Crystal record: Ag2Ni3Sn2 (C2/m)

The starting structure is that of Ni3Sn4 (C2/m), with 1/2 of the Sn replaced by Ag in one ordered arrangement.

VASP relaxed the cell in PBEsol, with PBE PAW potentials (Ni, Ag, Sn_d), a 450 eV cutoff, Gaussian smearing of 0.1 eV. A copy was also relaxed with the machine-learned potential MACE-MPA-0.

Computing times, on virtual CPUs of a shared server
Method | k-points | One run
PBEsol (VASP) | 10×10×7 | 2.5 min on 4 CPUs
MACE-MPA-0 | n/a | under 1 s on 1 CPU
One run is the wall time to compute the 7-atom cell from scratch, at fixed geometry with those k-points, plus any analysis of its bands, orbitals and charges, which differs between methods.

The density of states is a broadened average over interpolated bands, and can be 20% or more from the value at the Fermi level itself. The properties listed below are for a state with no moment on Ni.

Formation energy (eV/atom): PBEsol gives 0.039, MACE-MPA-0 gives 0.036
Volume per atom (Å³): PBEsol gives 16.65, MACE-MPA-0 gives 17.68
Bulk modulus (GPa): MACE-MPA-0 gives 73
Density of states at E_F (states/eV per atom): PBEsol gives 0.61

It has no band gap in PBEsol, and the states at the Fermi level are mainly Ni d.

At 0 K, MACE-MPA-0 finds no imaginary vibration in a supercell of 56 atoms. In PBEsol it is unstable against its elements.

The crystal is monoclinic, C2/m (No. 12), with a = 11.725 Å, b = 3.991 Å, c = 5.302 Å, β = 110.0°. Its sites are Ni 2a (0, 0, 0), 4i (0.2101, 0, 0.345); Ag 4i (0.8183, 0, 0.177); Sn 4i (0.5718, 0, 0.315).